Relaxed structures: Fe3AlSi2

In Fe3AlSi2, a fraction x of the Al atoms was replaced by Ga. Every composition used one cell of 12 atoms with 2 of these sites, and the atoms and the lattice relaxed.

Fe3AlSi2 (P4/mmm), relaxed in mBEEF (VASP):
{"group": "P4/mmm", "cell": {"a": 2.745, "c": 8.275}, "sites": [["Al", "1d", 0.5, 0.5, 0.5], ["Fe", "1a", 0, 0, 0], ["Fe", "2g", 0, 0, 0.3198], ["Si", "2h", 0.5, 0.5, 0.1672]]}

Fe3AlSi2 (P4/mmm), relaxed in HISS (our DFT code):
{"group": "P4/mmm", "cell": {"a": 2.724, "c": 8.208}, "sites": [["Al", "1d", 0.5, 0.5, 0.5], ["Fe", "1a", 0, 0, 0], ["Fe", "2g", 0, 0, 0.32], ["Si", "2h", 0.5, 0.5, 0.1679]]}

Fe3AlSi2 (P4/mmm), relaxed in HSE06 (our DFT code):
{"group": "P4/mmm", "cell": {"a": 2.743, "c": 8.262}, "sites": [["Al", "1d", 0.5, 0.5, 0.5], ["Fe", "1a", 0, 0, 0], ["Fe", "2g", 0, 0, 0.32], ["Si", "2h", 0.5, 0.5, 0.1679]]}

Fe6AlGaSi4 (I4/mmm), relaxed in PBEsol (our DFT code):
{"group": "I4/mmm", "cell": {"a": 3.896, "c": 16.732}, "sites": [["Al", "2a", 0, 0, 0], ["Fe", "4d", 0, 0.5, 0.25], ["Fe", "8g", 0, 0.5, 0.0907], ["Ga", "2b", 0, 0, 0.5], ["Si", "4e", 0, 0, 0.1668], ["Si", "4e", 0, 0, 0.3323]]}

Fe6AlGaSi4 (I4/mmm), relaxed in mBEEF (VASP):
{"group": "I4/mmm", "cell": {"a": 3.879, "c": 16.654}, "sites": [["Al", "2a", 0, 0, 0], ["Fe", "4d", 0, 0.5, 0.25], ["Fe", "8g", 0, 0.5, 0.091], ["Ga", "2b", 0, 0, 0.5], ["Si", "4e", 0, 0, 0.1669], ["Si", "4e", 0, 0, 0.3325]]}

Fe6AlGaSi4 (I4/mmm), relaxed in HISS (our DFT code):
{"group": "I4/mmm", "cell": {"a": 3.848, "c": 16.513}, "sites": [["Al", "2a", 0, 0, 0], ["Fe", "4d", 0, 0.5, 0.25], ["Fe", "8g", 0, 0.5, 0.0909], ["Ga", "2b", 0, 0, 0.5], ["Si", "4e", 0, 0, 0.1666], ["Si", "4e", 0, 0, 0.3329]]}

Fe6AlGaSi4 (I4/mmm), relaxed in HSE06 (our DFT code):
{"group": "I4/mmm", "cell": {"a": 3.875, "c": 16.628}, "sites": [["Al", "2a", 0, 0, 0], ["Fe", "4d", 0, 0.5, 0.25], ["Fe", "8g", 0, 0.5, 0.091], ["Ga", "2b", 0, 0, 0.5], ["Si", "4e", 0, 0, 0.1666], ["Si", "4e", 0, 0, 0.3328]]}

Fe3GaSi2 (P4/mmm), relaxed in r2SCAN (our DFT code):
{"group": "P4/mmm", "cell": {"a": 2.753, "c": 8.403}, "sites": [["Fe", "1a", 0, 0, 0], ["Fe", "2g", 0, 0, 0.3178], ["Ga", "1d", 0.5, 0.5, 0.5], ["Si", "2h", 0.5, 0.5, 0.1642]]}

Fe3GaSi2 (P4/mmm), relaxed in PBEsol (our DFT code):
{"group": "P4/mmm", "cell": {"a": 2.752, "c": 8.409}, "sites": [["Fe", "1a", 0, 0, 0], ["Fe", "2g", 0, 0, 0.3179], ["Ga", "1d", 0.5, 0.5, 0.5], ["Si", "2h", 0.5, 0.5, 0.1643]]}

Fe3GaSi2 (P4/mmm), relaxed in HISS (our DFT code):
{"group": "P4/mmm", "cell": {"a": 2.719, "c": 8.308}, "sites": [["Fe", "1a", 0, 0, 0], ["Fe", "2g", 0, 0, 0.3164], ["Ga", "1d", 0.5, 0.5, 0.5], ["Si", "2h", 0.5, 0.5, 0.1646]]}
